Relaxed structures: Hg2Zn4TeSSe4

Shear strain was applied to Hg2Zn4TeSSe4 between [100] and [010]. The strain is the decrease of the right angle between them, in hundredths of a radian. Indices refer to the conventional cell of the ordered crystal (C2). Only the atoms relaxed in the strained cells.

Hg2Zn4TeSSe4 (C2), +1.2% shear strain between [100] and [010], relaxed in HSE06:
12
Lattice="0.021 0.0001 -5.8623 -5.863 -0.0351 -0.001 2.985 8.9036 0.0005" pbc="T T T"
Zn -2.876 3.034 -5.821
Se -1.432 1.643 -4.392
Se 1.507 4.453 -4.391
Te -1.412 7.192 -4.386
Zn 0.019 3.052 -2.977
Hg -2.878 0.011 -2.869
Zn -3.012 5.799 -2.803
Se -4.378 1.688 -1.459
Se -1.434 4.406 -1.459
S 1.508 7.223 -1.459
Hg -0.038 0.021 -0.097
Zn 0.151 5.822 -0.132

Hg2Zn4TeSSe4 (C2), +1.2% shear strain between [100] and [010], relaxed in PBEsol:
12
Lattice="0.0217 0.0001 -5.7928 -5.7934 -0.0348 0 2.9496 8.827 0" pbc="T T T"
Zn -2.841 3.014 -5.748
Se -1.413 1.639 -4.339
Se 1.49 4.418 -4.339
Te -1.395 7.116 -4.333
Zn 0.021 3.033 -2.945
Hg -2.838 0.01 -2.826
Zn -2.976 5.744 -2.767
Se -4.326 1.693 -1.44
Se -1.416 4.366 -1.441
S 1.489 7.144 -1.442
Hg -0.044 0.019 -0.108
Zn 0.148 5.767 -0.132

Hg2Zn4TeSSe4 (C2), +1.2% shear strain between [100] and [010], relaxed in r2SCAN:
12
Lattice="0.0219 0.0001 -5.8262 -5.8273 -0.0351 0 2.9668 8.9109 0" pbc="T T T"
Zn -2.856 3.046 -5.78
Se -1.417 1.666 -4.365
Se 1.499 4.456 -4.363
Te -1.407 7.186 -4.359
Zn 0.023 3.064 -2.957
Hg -2.857 0.013 -2.852
Zn -2.994 5.793 -2.782
S 1.494 7.197 -1.45
Se -4.347 1.715 -1.448
Se -1.425 4.408 -1.449
Hg -0.042 0.02 -0.113
Zn 0.147 5.817 -0.127

Hg2Zn4TeSSe4 (C2), +2.4% shear strain between [100] and [010], relaxed in HSE06:
12
Lattice="0.021 0.0003 -5.8623 -5.863 -0.0701 -0.001 3.0385 8.9212 0.0005" pbc="T T T"
Zn -2.854 3.016 -5.822
Se -1.416 1.635 -4.385
Se 1.533 4.462 -4.386
Te -1.374 7.184 -4.378
Zn 0.043 3.052 -2.978
Hg -2.877 -0.005 -2.887
Zn -2.981 5.779 -2.804
Se -4.364 1.661 -1.452
Se -1.407 4.397 -1.453
S 1.546 7.231 -1.453
Hg -0.039 0.02 -0.114
Zn 0.182 5.824 -0.133

Hg2Zn4TeSSe4 (C2), +2.4% shear strain between [100] and [010], relaxed in PBEsol:
12
Lattice="0.0217 0.0003 -5.7928 -5.7934 -0.0695 0 3.0024 8.8444 0" pbc="T T T"
Zn -2.817 2.996 -5.749
Se -1.392 1.631 -4.333
Se 1.516 4.427 -4.333
Te -1.359 7.108 -4.323
Zn 0.045 3.033 -2.945
Hg -2.838 -0.003 -2.847
Zn -2.947 5.724 -2.768
Se -4.31 1.666 -1.431
Se -1.39 4.357 -1.434
S 1.523 7.153 -1.436
Hg -0.044 0.014 -0.128
Zn 0.178 5.77 -0.132

Hg2Zn4TeSSe4 (C2), +2.4% shear strain between [100] and [010], relaxed in r2SCAN:
12
Lattice="0.0219 0.0003 -5.8262 -5.8273 -0.0702 0 3.02 8.9284 0" pbc="T T T"
Zn -2.832 3.028 -5.779
Se -1.393 1.657 -4.359
Se 1.525 4.465 -4.356
Te -1.374 7.178 -4.348
Zn 0.047 3.064 -2.954
Hg -2.855 0.001 -2.879
Zn -2.966 5.773 -2.781
Se -4.329 1.687 -1.439
Se -1.398 4.399 -1.44
S 1.525 7.206 -1.445
Hg -0.041 0.015 -0.139
Zn 0.175 5.82 -0.125

Hg2Zn4TeSSe4 (C2), +3.6% shear strain between [100] and [010], relaxed in HSE06:
12
Lattice="0.021 0.0004 -5.8623 -5.863 -0.1052 -0.001 3.092 8.9387 0.0005" pbc="T T T"
Zn -2.832 2.998 -5.824
Se -1.399 1.626 -4.379
Se 1.559 4.47 -4.38
Te -1.336 7.176 -4.369
Zn 0.065 3.053 -2.979
Hg -2.876 -0.02 -2.904
Zn -2.95 5.759 -2.806
Se -4.35 1.634 -1.445
Se -1.379 4.389 -1.446
S 1.583 7.24 -1.448
Hg -0.038 0.017 -0.13
Zn 0.213 5.827 -0.134

Hg2Zn4TeSSe4 (C2), +3.6% shear strain between [100] and [010], relaxed in PBEsol:
12
Lattice="0.0217 0.0004 -5.7928 -5.7934 -0.1043 0 3.0553 8.8618 0" pbc="T T T"
Zn -2.794 2.978 -5.75
Se -1.373 1.622 -4.327
Se 1.542 4.435 -4.328
Te -1.323 7.1 -4.313
Hg -2.836 -0.016 -2.866
Zn 0.068 3.033 -2.946
Zn -2.917 5.704 -2.77
Se -4.296 1.639 -1.423
Se -1.363 4.349 -1.427
S 1.558 7.162 -1.43
Hg -0.043 0.009 -0.148
Zn 0.207 5.773 -0.133

Hg2Zn4TeSSe4 (C2), +3.6% shear strain between [100] and [010], relaxed in r2SCAN:
12
Lattice="0.0219 0.0004 -5.8262 -5.8273 -0.1053 0 3.0731 8.946 0" pbc="T T T"
Zn -2.808 3.009 -5.777
Se -1.369 1.648 -4.354
Se 1.551 4.474 -4.349
Te -1.341 7.171 -4.337
Zn 0.072 3.065 -2.952
Hg -2.853 -0.009 -2.907
Zn -2.938 5.753 -2.779
Se -4.312 1.658 -1.43
Se -1.372 4.39 -1.432
S 1.557 7.216 -1.439
Hg -0.04 0.008 -0.165
Zn 0.203 5.823 -0.123
